Relaxed structures: WP

Biaxial strain was applied to WP in the (001) plane. Positive strain is tensile. The atoms and the rest of the lattice relaxed, so that the only stress is the imposed one.

WP (Pnma), +0.75% biaxial strain in the (001) plane, relaxed in PBE (VASP):
{"group": "Pnma", "cell": {"a": 5.799, "b": 3.294, "c": 6.216}, "sites": [["P", "4c", 0.1859, 0.25, 0.0672], ["W", "4c", 0.0145, 0.25, 0.6879]]}

WP (Pnma), +1.5% biaxial strain in the (001) plane, relaxed in PBE (VASP):
{"group": "Pnma", "cell": {"a": 5.842, "b": 3.319, "c": 6.179}, "sites": [["P", "4c", 0.1876, 0.25, 0.0683], ["W", "4c", 0.0151, 0.25, 0.6877]]}

WP (Pnma), +2.25% biaxial strain in the (001) plane, relaxed in PBE (VASP):
{"group": "Pnma", "cell": {"a": 5.885, "b": 3.343, "c": 6.143}, "sites": [["P", "4c", 0.1894, 0.25, 0.0693], ["W", "4c", 0.0156, 0.25, 0.6876]]}

WP (Pnma), +2.25% biaxial strain in the (001) plane, other dimensions held, relaxed in PBE (VASP):
{"group": "Pnma", "cell": {"a": 5.885, "b": 3.343, "c": 6.252}, "sites": [["P", "4c", 0.19, 0.25, 0.0687], ["W", "4c", 0.0148, 0.25, 0.6876]]}
